Relaxed structures: Hf3Ti2Se9Te

One point defect at a time was put into Hf3Ti2Se9Te: Ti vacancy (next to 6 Se); Se vacancy (site 1 of 9); H interstitial. The perfect cell has 45 atoms. Its lattice was held, and the atoms relaxed.

Hf3Ti2Se9Te (P3m1), relaxed in r2SCAN+D3(BJ):
{"group": "P3m1", "cell": {"a": 3.697, "c": 31.023}, "sites": [["Hf", "1a", 0, 0, 0.396], ["Hf", "1a", 0, 0, 0.5972], ["Hf", "1a", 0, 0, 0.7985], ["Se", "1b", "1/3", "2/3", 0.0568], ["Se", "1b", "1/3", "2/3", 0.247], ["Se", "1b", "1/3", "2/3", 0.4469], ["Se", "1b", "1/3", "2/3", 0.6482], ["Se", "1b", "1/3", "2/3", 0.8495], ["Se", "1c", "2/3", "1/3", 0.1532], ["Se", "1c", "2/3", "1/3", 0.3451], ["Se", "1c", "2/3", "1/3", 0.5463], ["Se", "1c", "2/3", "1/3", 0.7476], ["Te", "1c", "2/3", "1/3", 0.9547], ["Ti", "1a", 0, 0, 0.0128], ["Ti", "1a", 0, 0, 0.2002]]}

Hf3Ti2Se9Te (P3m1), relaxed in rVV10:
{"group": "P3m1", "cell": {"a": 3.741, "c": 31.079}, "sites": [["Hf", "1a", 0, 0, 0.3963], ["Hf", "1a", 0, 0, 0.5972], ["Hf", "1a", 0, 0, 0.7982], ["Se", "1b", "1/3", "2/3", 0.1527], ["Se", "1b", "1/3", "2/3", 0.3445], ["Se", "1b", "1/3", "2/3", 0.5454], ["Se", "1b", "1/3", "2/3", 0.7464], ["Se", "1c", "2/3", "1/3", 0.0572], ["Se", "1c", "2/3", "1/3", 0.2482], ["Se", "1c", "2/3", "1/3", 0.4482], ["Se", "1c", "2/3", "1/3", 0.6491], ["Se", "1c", "2/3", "1/3", 0.8501], ["Te", "1b", "1/3", "2/3", 0.9534], ["Ti", "1a", 0, 0, 0.0125], ["Ti", "1a", 0, 0, 0.2006]]}

A neutral Ti vacancy (next to 6 Se) in Hf3Ti2Se9Te (P3m1), 45-atom cell, relaxed in r2SCAN+D3(BJ):
44
Lattice="5.5458 -3.2019 0 0 -6.4037 0 0 0 -31.0228" pbc="T T T"
Te 2.063 -7.589 -29.616
Te 0.213 -4.389 -29.617
Te 3.912 -4.385 -29.617
Se 1.92 -5.383 -26.364
Se 0.071 -2.181 -26.364
Se 3.769 -2.181 -26.364
Hf 3.766 -6.449 -24.782
Hf 1.918 -3.247 -24.782
Hf 0.069 -0.045 -24.782
Se 0.067 -4.313 -23.203
Se 3.764 -4.313 -23.203
Se 1.916 -1.112 -23.203
Se 1.779 -5.306 -20.121
Se 5.476 -5.306 -20.121
Se 3.628 -2.104 -20.121
Hf 3.626 -6.372 -18.541
Hf 1.777 -3.17 -18.541
Hf 5.474 -3.17 -18.541
Se 5.472 -7.438 -16.961
Se 3.623 -4.236 -16.961
Se 1.775 -1.035 -16.961
Se 1.633 -5.22 -13.879
Se 5.331 -5.219 -13.879
Se 3.482 -2.018 -13.879
Hf 3.483 -6.286 -12.301
Hf 1.633 -3.085 -12.301
Hf 5.326 -3.082 -12.299
Se 5.333 -7.349 -10.716
Se 3.479 -4.156 -10.714
Se 1.624 -0.945 -10.724
Se 3.3 -8.304 -7.934
Se 1.449 -5.221 -7.241
Se 5.258 -4.965 -7.204
Ti 3.609 -6.637 -6.22
Ti 1.971 -2.943 -6.224
Se 0.323 -4.611 -5.226
Se 4.128 -4.362 -5.19
Se 2.284 -7.682 -4.506
Se 3.924 -8.664 -1.757
Se 2.07 -5.451 -1.77
Se 0.215 -2.26 -1.771
Ti 0.223 -6.527 -0.395
Ti 3.915 -6.52 -0.39
Ti 2.063 -3.322 -0.39

A neutral Ti vacancy (next to 6 Se) in Hf3Ti2Se9Te (P3m1), 45-atom cell, relaxed in rVV10:
44
Lattice="5.611 -3.2395 0 0 -6.4791 0 0 0 -31.0788" pbc="T T T"
Te 2.073 -7.672 -29.647
Te 0.201 -4.435 -29.648
Te 3.944 -4.43 -29.648
Se 1.946 -5.45 -26.432
Se 0.076 -2.211 -26.432
Se 3.816 -2.21 -26.432
Hf 3.814 -6.529 -24.818
Hf 1.944 -3.289 -24.818
Hf 0.073 -0.05 -24.818
Se 0.071 -4.368 -23.208
Se 3.812 -4.368 -23.208
Se 1.942 -1.128 -23.208
Se 1.808 -5.377 -20.179
Se 5.549 -5.377 -20.179
Se 3.678 -2.138 -20.179
Hf 3.676 -6.456 -18.569
Hf 1.806 -3.216 -18.569
Hf 5.546 -3.216 -18.569
Se 5.544 -7.534 -16.958
Se 3.673 -4.295 -16.958
Se 1.803 -1.055 -16.958
Se 1.657 -5.288 -13.929
Se 5.398 -5.286 -13.929
Se 3.528 -2.048 -13.929
Hf 3.529 -6.366 -12.322
Hf 1.658 -3.128 -12.323
Hf 5.392 -3.124 -12.318
Se 5.402 -7.441 -10.705
Se 3.524 -4.212 -10.703
Se 1.647 -0.962 -10.713
Se 3.36 -8.389 -7.973
Se 1.452 -5.277 -7.281
Se 5.325 -5.03 -7.27
Ti 3.628 -6.686 -6.246
Ti 2.008 -2.976 -6.248
Se 0.316 -4.629 -5.207
Se 4.184 -4.391 -5.197
Se 2.292 -7.762 -4.51
Se 3.956 -8.759 -1.789
Se 2.08 -5.509 -1.801
Se 0.204 -2.28 -1.804
Ti 0.215 -6.599 -0.408
Ti 3.948 -6.59 -0.401
Ti 2.074 -3.356 -0.401

A neutral Se vacancy (site 1 of 9) in Hf3Ti2Se9Te (P3m1), 45-atom cell, relaxed in r2SCAN+D3(BJ):
{"group": "P31m", "cell": {"a": 6.404, "c": 31.023}, "sites": [["Hf", "3c", 0, 0.3333, 0.396], ["Hf", "3c", 0, 0.3337, 0.5971], ["Hf", "3c", 0, 0.3822, 0.7958], ["Se", "1a", 0, 0, 0.057], ["Se", "1a", 0, 0, 0.2471], ["Se", "1a", 0, 0, 0.447], ["Se", "1a", 0, 0, 0.6481], ["Se", "2b", "1/3", "2/3", 0.057], ["Se", "2b", "1/3", "2/3", 0.2471], ["Se", "2b", "1/3", "2/3", 0.447], ["Se", "2b", "1/3", "2/3", 0.6485], ["Se", "2b", "1/3", "2/3", 0.8513], ["Se", "3c", 0, 0.6667, 0.3451], ["Se", "3c", 0, 0.6667, 0.1533], ["Se", "3c", 0, 0.6668, 0.5464], ["Se", "3c", 0, 0.6954, 0.7479], ["Te", "3c", 0, 0.668, 0.9548], ["Ti", "3c", 0, "1/3", 0.2003], ["Ti", "3c", 0, 0.3337, 0.0129]]}

A neutral Se vacancy (site 1 of 9) in Hf3Ti2Se9Te (P3m1), 45-atom cell, relaxed in rVV10:
{"group": "P31m", "cell": {"a": 6.479, "c": 31.079}, "sites": [["Hf", "3c", 0, 0.6183, 0.2042], ["Hf", "3c", 0, 0.6662, 0.403], ["Hf", "3c", 0, 0.6667, 0.6037], ["Se", "1a", 0, 0, 0.3511], ["Se", "1a", 0, 0, 0.5517], ["Se", "1a", 0, 0, 0.7518], ["Se", "1a", 0, 0, 0.9426], ["Se", "2b", "1/3", "2/3", 0.1478], ["Se", "2b", "1/3", "2/3", 0.3507], ["Se", "2b", "1/3", "2/3", 0.5517], ["Se", "2b", "1/3", "2/3", 0.7518], ["Se", "2b", "1/3", "2/3", 0.9427], ["Se", "3c", 0, 0.3058, 0.2532], ["Se", "3c", 0, 0.3332, 0.4546], ["Se", "3c", 0, 0.3333, 0.8473], ["Se", "3c", 0, 0.3333, 0.6554], ["Te", "3c", 0, 0.3315, 0.0465], ["Ti", "3c", 0, 0.6662, 0.9873], ["Ti", "3c", 0, 0.6667, 0.7993]]}

A neutral H interstitial in Hf3Ti2Se9Te (P3m1), 45-atom cell, relaxed in r2SCAN+D3(BJ):
46
Lattice="5.5458 -3.2019 0 0 -6.4037 0 0 0 -31.0228" pbc="T T T"
H 2.567 -2.796 -29.721
Te 5.516 -7.497 -29.597
Te 1.827 -7.342 -29.564
Te 3.806 -4.365 -29.564
Se 1.85 -5.34 -26.306
Se 0.004 -2.144 -26.306
Se 3.698 -2.143 -26.311
Hf 3.698 -6.411 -24.725
Hf 1.851 -3.209 -24.719
Hf 0.001 -0.008 -24.725
Se 0 -4.277 -23.146
Se 3.7 -4.277 -23.146
Se 1.85 -1.073 -23.146
Se 1.849 -5.345 -20.07
Se 0 -2.143 -20.07
Se 3.697 -2.143 -20.07
Hf 3.697 -6.412 -18.488
Hf 1.849 -3.21 -18.488
Hf 0 -0.008 -18.488
Se 0 -4.278 -16.911
Se 3.697 -4.278 -16.911
Se 1.848 -1.076 -16.911
Se 1.844 -5.347 -13.836
Se 5.541 -5.347 -13.836
Se 3.693 -2.146 -13.836
Hf 3.693 -6.415 -12.254
Hf 1.844 -3.213 -12.254
Hf 5.541 -3.213 -12.254
Se 5.541 -7.482 -10.676
Se 3.692 -4.28 -10.676
Se 1.844 -1.078 -10.676
Se 1.834 -5.353 -7.644
Se 5.532 -5.353 -7.644
Se 3.683 -2.151 -7.644
Ti 3.688 -6.417 -6.194
Ti 1.84 -3.215 -6.193
Ti 5.537 -3.216 -6.194
Se 5.531 -7.488 -4.735
Se 3.683 -4.285 -4.735
Se 1.835 -1.084 -4.735
Se 1.829 -5.33 -1.778
Se 0.003 -2.167 -1.778
Se 3.664 -2.162 -1.736
Ti 3.679 -6.391 -0.413
Ti 0.009 -0.034 -0.413
Ti 1.827 -3.223 -0.344

A neutral H interstitial in Hf3Ti2Se9Te (P3m1), 45-atom cell, relaxed in rVV10:
46
Lattice="5.611 -3.2395 0 0 -6.4791 0 0 0 -31.0788" pbc="T T T"
H 2.584 -2.836 -29.755
Te 5.576 -7.588 -29.614
Te 1.844 -7.424 -29.579
Te 3.852 -4.422 -29.579
Se 1.87 -5.404 -26.37
Se 0.003 -2.171 -26.37
Se 3.739 -2.169 -26.376
Hf 3.739 -6.488 -24.757
Hf 5.61 -3.249 -24.757
Hf 1.87 -3.248 -24.75
Se 5.609 -7.568 -23.148
Se 3.742 -4.329 -23.148
Se 1.87 -1.086 -23.148
Se 1.872 -5.407 -20.134
Se 0.002 -2.167 -20.134
Se 3.742 -2.167 -20.134
Hf 3.742 -6.487 -18.522
Hf 1.872 -3.247 -18.522
Hf 0.002 -0.008 -18.522
Se 0.002 -4.327 -16.913
Se 3.742 -4.327 -16.913
Se 1.872 -1.087 -16.913
Se 1.871 -5.407 -13.899
Se 0.001 -2.168 -13.899
Se 3.741 -2.168 -13.899
Hf 3.741 -6.487 -12.288
Hf 1.871 -3.248 -12.288
Hf 0 -0.008 -12.288
Se 0.001 -4.327 -10.678
Se 3.741 -4.327 -10.678
Se 1.871 -1.088 -10.678
Se 1.869 -5.408 -7.694
Se 5.61 -5.408 -7.694
Se 3.74 -2.168 -7.695
Ti 3.703 -6.509 -6.218
Ti 1.834 -3.269 -6.217
Ti 5.574 -3.27 -6.218
Se 5.609 -7.569 -4.727
Se 3.739 -4.328 -4.728
Se 1.869 -1.09 -4.728
Se 1.851 -5.396 -1.799
Se 0.001 -2.19 -1.799
Se 3.703 -2.19 -1.755
Ti 3.721 -6.468 -0.412
Ti 0.007 -0.035 -0.412
Ti 1.842 -3.265 -0.34
